Relaxed structures: WMoO6

Hydrostatic pressure was applied to WMoO6. The atoms and the lattice relaxed at each pressure.

WMoO6 (P4/mmm), at 3 GPa, relaxed in PBE (VASP):
{"group": "P4/mmm", "cell": {"a": 5.388, "c": 3.81}, "sites": [["Mo", "1a", 0, 0, 0], ["O", "1b", 0, 0, 0.5], ["O", "1d", 0.5, 0.5, 0.5], ["O", "4j", 0.2493, 0.2493, 0], ["W", "1c", 0.5, 0.5, 0]]}

WMoO6 (P4/mmm), at 6 GPa, relaxed in PBE (VASP):
{"group": "P4/mmm", "cell": {"a": 5.366, "c": 3.794}, "sites": [["Mo", "1a", 0, 0, 0], ["O", "1b", 0, 0, 0.5], ["O", "1d", 0.5, 0.5, 0.5], ["O", "4j", 0.2493, 0.2493, 0], ["W", "1c", 0.5, 0.5, 0]]}

WMoO6 (P4/mmm), at 9 GPa, relaxed in PBE (VASP):
{"group": "P4/mmm", "cell": {"a": 5.344, "c": 3.779}, "sites": [["Mo", "1a", 0, 0, 0], ["O", "1b", 0, 0, 0.5], ["O", "1d", 0.5, 0.5, 0.5], ["O", "4j", 0.2492, 0.2492, 0], ["W", "1c", 0.5, 0.5, 0]]}
